Relaxed structures: Ba2PdO2F2

In Ba2PdO2F2, every Pd atom was replaced by Ni or Pt. Each began in the structure of Ba2PdO2F2, and the atoms and the lattice relaxed within its symmetry.

Ba2PdO2F2 (I4/mmm), relaxed in r2SCAN (VASP):
{"group": "I4/mmm", "cell": {"a": 4.158, "c": 14.015}, "sites": [["Ba", "4e", 0, 0, 0.3652], ["F", "4d", 0, 0.5, 0.25], ["O", "4c", 0, 0.5, 0], ["Pd", "2a", 0, 0, 0]]}

Ba2PdO2F2 (I4/mmm), relaxed in PBEsol (GPAW):
{"group": "I4/mmm", "cell": {"a": 4.136, "c": 13.924}, "sites": [["Ba", "4e", 0, 0, 0.3651], ["F", "4d", 0, 0.5, 0.25], ["O", "4c", 0, 0.5, 0], ["Pd", "2a", 0, 0, 0]]}

Ba2NiO2F2 (I4/mmm), spin-polarized, unstable to distortion according to a learned potential, relaxed in PBEsol (GPAW):
{"group": "I4/mmm", "cell": {"a": 3.981, "c": 14.284}, "sites": [["Ba", "4e", 0, 0, 0.3665], ["F", "4d", 0, 0.5, 0.25], ["Ni", "2a", 0, 0, 0], ["O", "4c", 0, 0.5, 0]]}

Ba2PtO2F2 (I4/mmm), unstable to distortion according to a learned potential, relaxed in PBEsol (GPAW):
{"group": "I4/mmm", "cell": {"a": 4.114, "c": 14.09}, "sites": [["Ba", "4e", 0, 0, 0.364], ["F", "4d", 0, 0.5, 0.25], ["O", "4c", 0, 0.5, 0], ["Pt", "2a", 0, 0, 0]]}
